Relaxed structures: FeCoNi

Shear strain was applied to FeCoNi between [0001] and [1-100]. The strain is the decrease of the right angle between them, in hundredths of a radian. Only the atoms relaxed in the strained cells.

FeCoNi (P3m1), +1.2% shear strain between [0001] and [1-100], spin-polarized, relaxed in PBE (VASP):
{"group": "Cm", "cell": {"a": 4.327, "b": 2.498, "c": 6.199, "beta": 90.69}, "sites": [["Co", "2a", 0.171, 0.5, 0.3308], ["Fe", "2a", 0.3297, 0, 0.6683], ["Ni", "2a", 0.4993, 0.5, 0.0009]]}

FeCoNi (P3m1), +2.4% shear strain between [0001] and [1-100], spin-polarized, relaxed in PBE (VASP):
{"group": "Cm", "cell": {"a": 4.328, "b": 2.498, "c": 6.199, "beta": 91.38}, "sites": [["Co", "2a", 0.1756, 0.5, 0.3309], ["Fe", "2a", 0.3256, 0, 0.6683], ["Ni", "2a", 0.4987, 0.5, 0.0009]]}

FeCoNi (P3m1), +3.6% shear strain between [0001] and [1-100], spin-polarized, relaxed in PBE (VASP):
{"group": "Cm", "cell": {"a": 4.328, "b": 2.498, "c": 6.2, "beta": 92.06}, "sites": [["Co", "2a", 0.1799, 0.5, 0.3309], ["Fe", "2a", 0.3219, 0, 0.6683], ["Ni", "2a", 0.4981, 0.5, 0.0009]]}
